Relaxed structures: Sn2S3Te

In Sn2S3Te, one Te atom in 4 was replaced by Sb or Bi. All runs used one cell of 24 atoms, in which the atoms and the lattice relaxed.

Sn2S3Te (P3m1), relaxed in LDA (CP2K):
{"group": "P3m1", "cell": {"a": 3.717, "c": 11.872}, "sites": [["S", "1a", 0, 0, 0.0231], ["S", "1a", 0, 0, 0.4838], ["S", "1c", "2/3", "1/3", 0.2409], ["Sn", "1b", "1/3", "2/3", 0.3614], ["Sn", "1c", "2/3", "1/3", 0.9018], ["Te", "1b", "1/3", "2/3", 0.739]]}

Sb substituting for Te in Sn2S3Te (P3m1), 1 in 4, relaxed in r2SCAN+D3(BJ) (VASP):
{"group": "P3m1", "cell": {"a": 7.449, "c": 12.526}, "sites": [["S", "1b", "1/3", "2/3", 0.5195], ["S", "1b", "1/3", "2/3", 0.9886], ["S", "1c", "2/3", "1/3", 0.7496], ["S", "3d", 0.1669, 0.3339, 0.7503], ["S", "3d", 0.3326, 0.1663, 0.5196], ["S", "3d", 0.3428, 0.1714, 0.9836], ["Sb", "1a", 0, 0, 0.2614], ["Sn", "1a", 0, 0, 0.6361], ["Sn", "1c", "2/3", "1/3", 0.1057], ["Sn", "3d", 0.1637, 0.3275, 0.0983], ["Sn", "3d", 0.5, 0.0001, 0.6354], ["Te", "3d", 0.0006, 0.5003, 0.2592]]}

Sb substituting for Te in Sn2S3Te (P3m1), 1 in 4, relaxed in rev-vdW-DF2 (VASP):
{"group": "P3m1", "cell": {"a": 7.471, "c": 12.438}, "sites": [["S", "1b", "1/3", "2/3", 0.5168], ["S", "1b", "1/3", "2/3", 0.9831], ["S", "1c", "2/3", "1/3", 0.7532], ["S", "3d", 0.167, 0.334, 0.7542], ["S", "3d", 0.332, 0.166, 0.5167], ["S", "3d", 0.3451, 0.1725, 0.9786], ["Sb", "1a", 0, 0, 0.267], ["Sn", "1a", 0, 0, 0.6371], ["Sn", "1c", "2/3", "1/3", 0.106], ["Sn", "3d", 0.1633, 0.3267, 0.0952], ["Sn", "3d", 0.5, 0, 0.636], ["Te", "3d", 0.0047, 0.5024, 0.2649]]}

Sb substituting for Te in Sn2S3Te (P3m1), 1 in 4, relaxed in LDA (CP2K):
{"group": "P3m1", "cell": {"a": 7.373, "c": 12.016}, "sites": [["S", "1b", "1/3", "2/3", 0.5164], ["S", "1b", "1/3", "2/3", 0.9798], ["S", "1c", "2/3", "1/3", 0.7574], ["S", "3d", 0.167, 0.3341, 0.7582], ["S", "3d", 0.3321, 0.166, 0.5164], ["S", "3d", 0.3426, 0.1713, 0.975], ["Sb", "1a", 0, 0, 0.2671], ["Sn", "1a", 0, 0, 0.6389], ["Sn", "1c", "2/3", "1/3", 0.1026], ["Sn", "3d", 0.1636, 0.3272, 0.0946], ["Sn", "3d", 0.5, 0, 0.6379], ["Te", "3d", 0.0015, 0.5008, 0.2639]]}

Bi substituting for Te in Sn2S3Te (P3m1), 1 in 4, relaxed in r2SCAN+D3(BJ) (VASP):
24
Lattice="7.4834 -0.0171 0.0949 -3.7561 6.4899 -0.0988 0.1648 -0.1027 12.7268" pbc="T T T"
Sn 1.656 1.212 0.762
Sn -0.172 4.397 1.225
Sn 3.642 4.318 1.361
Sn 5.623 1.169 1.452
Te 1.755 5.282 3.249
Te -2.04 5.27 3.405
Bi 1.014 1.635 3.568
Te 3.861 2.216 3.569
S -1.732 3.162 6.61
S 0.095 6.409 6.593
S 0.113 -0.046 6.663
S 1.958 3.153 6.662
Sn -1.782 5.342 8.025
Sn 0.088 2.103 8.131
Sn 3.841 2.089 8.119
Sn 1.946 5.342 8.088
S 0.059 4.288 9.516
S 3.815 4.26 9.518
S 1.962 1.017 9.553
S 5.674 1.018 9.611
S 1.95 3.302 12.398
S 3.771 6.284 12.421
S 5.554 3.234 12.558
S 3.876 0 12.701

Bi substituting for Te in Sn2S3Te (P3m1), 1 in 4, relaxed in rev-vdW-DF2 (VASP):
24
Lattice="7.4686 -0.0548 0.133 -3.7817 6.4638 -0.11 0.2276 -0.0859 12.9031" pbc="T T T"
Sn 1.652 1.203 0.905
Sn -0.295 4.262 1.137
Sn 3.47 4.318 1.151
Sn 5.621 1.162 1.34
Te 1.493 5.186 3.429
Te -2.223 5.129 3.512
Bi 1.237 1.849 3.836
Te 4.137 2.046 3.88
S -1.656 3.186 6.704
S 0.133 6.39 6.689
S 0.191 -0.004 6.751
S 2.015 3.147 6.758
Sn -1.739 5.346 8.158
Sn 1.978 5.335 8.237
Sn 0.148 2.116 8.286
Sn 3.896 2.077 8.267
S 2.026 1.027 9.734
S 3.837 4.232 9.708
S 0.093 4.294 9.7
S 5.706 1.009 9.821
S 1.873 3.214 12.422
S 3.86 6.282 12.492
S 5.507 3.127 12.594
S 3.901 -0.023 12.865

Bi substituting for Te in Sn2S3Te (P3m1), 1 in 4, relaxed in LDA (CP2K):
24
Lattice="7.3866 -0.0244 0.0988 -3.714 6.4308 -0.0939 0.1753 -0.0922 12.2582" pbc="T T T"
Sn 1.646 1.184 0.738
Sn -0.19 4.329 1.134
Sn 3.561 4.266 1.241
Sn 5.547 1.143 1.347
Te 1.696 5.228 3.187
Te -2.054 5.205 3.356
Bi 1.009 1.651 3.525
Te 3.862 2.199 3.511
S -1.69 3.146 6.332
S 0.102 6.365 6.311
S 0.128 -0.02 6.382
S 1.942 3.131 6.385
Sn -1.748 5.307 7.753
Sn 1.925 5.307 7.825
Sn 0.1 2.098 7.874
Sn 3.805 2.076 7.85
S 1.954 1.013 9.288
S 3.775 4.226 9.256
S 0.062 4.265 9.26
S 5.607 1.016 9.357
S 1.909 3.254 11.843
S 3.727 6.235 11.879
S 5.497 3.18 11.987
S 3.839 -0.009 12.134
